Crystal record: LiAu7O4 (C2/m)

This crystal was derived from InCu7O4 (C2/m; itself made from Cu2O by substitution) by replacing Cu by Au, then replacing In by Li.

How was it computed?
We optimised the atoms and lattice with plane-wave PBE in VASP, keeping the symmetry. We then ran the hybrid PBEsol0 (our DFT code) on the result. For comparison we relaxed it with the machine-learned potential SevenNet-l3i5 and r2SCAN (our DFT code).

Computing times, on virtual CPUs of a shared Intel Xeon (Granite Rapids) server
Method | k-points | One run
PBE (VASP) | 5×5×3 | not given
r2SCAN (our DFT code) | 5×5×3 | 50 s on 1 CPU
PBEsol0 (our DFT code) | 3×3×2 | 3 min on 2 CPUs
SevenNet-l3i5 | n/a | under 1 s on 1 CPU
One run is the wall time to compute the 12-atom cell from scratch, at fixed geometry with those k-points, plus any analysis of its bands, orbitals and charges, which differs between methods.

Where are the atoms?
The crystal is monoclinic (C2/m). Its primitive cell in POSCAR format:
LiAu7O4
1.0
-0.2043 3.3589 3.2838
-0.2043 -3.3589 3.2838
9.4118 0 0.8743
O Au Li
4 7 1
Direct
0.2631 0.2631 0.6128
0.7369 0.7369 0.3872
0.2446 0.2446 0.1328
0.7554 0.7554 0.8672
0 0 0.5
0.5041 0.0126 0.7416
0.0126 0.5041 0.7416
0.5 0.5 0
0 0 0
0.4959 0.9874 0.2584
0.9874 0.4959 0.2584
0.5 0.5 0.5

What does the calculation predict?
Band gap (eV): PBE gives 0.38, PBEsol0 gives 2.11, r2SCAN gives 0.72
Formation energy (eV/atom): PBE gives −0.198, SevenNet-l3i5 gives −0.243, r2SCAN gives −0.233
Volume per atom (Å³): PBE gives 17.40, SevenNet-l3i5 gives 16.71, r2SCAN gives 16.88
Bulk modulus (GPa): SevenNet-l3i5 gives 81
Harmonic-mean electron mass (m_e): PBE gives 1.688, r2SCAN gives 1.498
Harmonic-mean hole mass (m_e): PBE gives 0.32, r2SCAN gives 0.32

In PBE the gap is direct.

What is known of its stability?
At 0 K, SevenNet-l3i5 finds it unstable, with imaginary vibration at the zone centre (down to 109i cm⁻¹).